Relaxed structures: PdCd3

One point defect at a time was put into PdCd3: Cd vacancy; Pd interstitial; Cd interstitial. The perfect cell has 32 atoms. Its lattice was held, and the atoms relaxed.

A neutral Cd vacancy in PdCd3 (Pm-3m), 32-atom cell, relaxed in PBEsol:
{"group": "P4/mmm", "cell": {"a": 8.322, "c": 8.322}, "sites": [["Cd", "1b", 0, 0, 0.5], ["Cd", "1c", 0.5, 0.5, 0], ["Cd", "1d", 0.5, 0.5, 0.5], ["Cd", "2e", 0, 0.5, 0.5], ["Cd", "2f", 0, 0.5, 0], ["Cd", "8s", 0, 0.2424, 0.2353], ["Cd", "8t", 0.2479, 0.5, 0.2528], ["Pd", "4j", 0.258, 0.258, 0], ["Pd", "4k", 0.2481, 0.2481, 0.5]]}

A neutral Pd interstitial in PdCd3 (Pm-3m), 32-atom cell, relaxed in PBEsol:
{"group": "P4/mmm", "cell": {"a": 8.322, "c": 8.322}, "sites": [["Cd", "4j", 0.2267, 0.2267, 0], ["Cd", "4k", 0.2616, 0.2616, 0.5], ["Cd", "8s", 0, 0.2796, 0.2729], ["Cd", "8t", 0.258, 0.5, 0.2342], ["Pd", "1b", 0, 0, 0.5], ["Pd", "1c", 0.5, 0.5, 0], ["Pd", "1d", 0.5, 0.5, 0.5], ["Pd", "2e", 0, 0.5, 0.5], ["Pd", "2f", 0, 0.5, 0], ["Pd", "2g", 0, 0, 0.1464]]}

A neutral Cd interstitial in PdCd3 (Pm-3m), 32-atom cell, relaxed in PBEsol:
{"group": "P4mm", "cell": {"a": 8.322, "c": 8.322}, "sites": [["Cd", "1a", 0, 0, 0.7587], ["Cd", "4d", 0.2433, 0.2433, 0.0016], ["Cd", "4d", 0.2442, 0.2442, 0.5133], ["Cd", "4e", 0, 0.263, 0.2579], ["Cd", "4e", 0, 0.3151, 0.7569], ["Cd", "4f", 0.2561, 0.5, 0.2572], ["Cd", "4f", 0.2707, 0.5, 0.7582], ["Pd", "1a", 0, 0, 0.0679], ["Pd", "1a", 0, 0, 0.449], ["Pd", "1b", 0.5, 0.5, 0.0198], ["Pd", "1b", 0.5, 0.5, 0.4954], ["Pd", "2c", 0, 0.5, 0.0304], ["Pd", "2c", 0, 0.5, 0.4841]]}
